Relaxed structures: Hf5NbN6

Films of Hf5NbN6 with (100) faces were cut to different thicknesses. Each has the bulk's composition, and bare surfaces. Indices refer to the conventional cell of the ordered crystal (C2/m). On the cubic axes of the simpler crystal in which Nb and Hf aren't told apart, (100) is of the type {110}. The in-plane lattice was held at the bulk's, and all atoms relaxed.

Hf5NbN6 (C2/m), relaxed in PBEsol (Quantum ESPRESSO):
{"group": "C2/m", "cell": {"a": 10.011, "b": 4.48, "c": 6.341, "beta": 108.48}, "sites": [["Hf", "2b", 0, 0.5, 0], ["Hf", "4i", 0.1617, 0, 0.8278], ["Hf", "4i", 0.1689, 0, 0.337], ["N", "2a", 0, 0, 0], ["N", "2c", 0, 0, 0.5], ["N", "4i", 0.1692, 0.5, 0.3296], ["N", "4i", 0.1704, 0.5, 0.8398], ["Nb", "2d", 0, 0.5, 0.5]]}

The (100) surface of Hf5NbN6 (C2/m), 4.7 Å film, relaxed in PBEsol (Quantum ESPRESSO):
12
Lattice="6.3409 0 0 0 4.4798 0 0 0 16.2301" pbc="T T F"
N 0.007 0 6.605
N 3.167 0 6.605
Hf 3.24 2.24 6.622
Hf 6.274 2.24 6.622
Hf 1.587 0 8.115
Nb 4.757 0 8.115
N 1.587 2.24 8.115
N 4.757 2.24 8.115
N 0.007 0 9.625
N 3.167 0 9.625
Hf 3.24 2.24 9.608
Hf 6.274 2.24 9.608

The (100) surface of Hf5NbN6 (C2/m), 9.5 Å film, relaxed in PBEsol (Quantum ESPRESSO):
24
Lattice="6.3409 0 0 0 4.4798 0 0 0 20.9717" pbc="T T F"
N 3.175 0 6.612
N 6.328 0 6.612
Hf 3.211 2.24 6.622
Hf 6.302 2.24 6.632
Hf 1.583 0 8.046
Nb 4.747 0 8.007
N 1.586 2.24 8.067
N 4.759 2.24 8.091
Hf 3.191 2.24 9.643
N 0.014 0 9.703
N 3.158 0 9.716
Hf 6.321 2.24 9.674
Hf 1.569 0 11.328
Hf 4.78 0 11.298
N 1.602 2.24 11.255
N 4.746 2.24 11.268
N 0.001 0 12.881
N 3.174 0 12.905
Hf 3.177 2.24 12.926
Nb 0.013 2.24 12.965
Hf 4.799 0 14.34
Hf 1.549 0 14.35
N 1.585 2.24 14.36
N 4.773 2.24 14.36

The (100) surface of Hf5NbN6 (C2/m), 14.2 Å film, relaxed in PBEsol (Quantum ESPRESSO):
36
Lattice="6.3409 0 0 0 4.4798 0 0 0 25.7132" pbc="T T F"
N 3.176 0 6.595
N 6.322 0 6.613
Hf 3.206 2.24 6.599
Hf 6.301 2.24 6.633
Hf 1.582 0 8.038
Nb 4.74 0 8.013
N 1.585 2.24 8.066
N 4.759 2.24 8.086
Hf 3.189 2.24 9.63
N 0.013 0 9.704
N 3.155 0 9.713
Hf 6.324 2.24 9.688
N 1.611 2.24 11.235
N 4.732 2.24 11.244
Hf 1.569 0 11.322
Hf 4.783 0 11.297
N 0.003 0 12.857
N 3.173 0 12.857
Nb 0.003 2.24 12.857
Hf 3.173 2.24 12.857
Hf 1.564 0 14.416
Hf 4.778 0 14.391
N 1.615 2.24 14.469
N 4.736 2.24 14.478
N 3.192 0 16
N 6.334 0 16.009
Hf 0.022 2.24 16.026
Hf 3.158 2.24 16.084
N 1.587 2.24 17.627
N 4.761 2.24 17.647
Nb 1.607 0 17.7
Hf 4.764 0 17.675
N 0.025 0 19.1
N 3.171 0 19.118
Hf 0.046 2.24 19.08
Hf 3.141 2.24 19.114
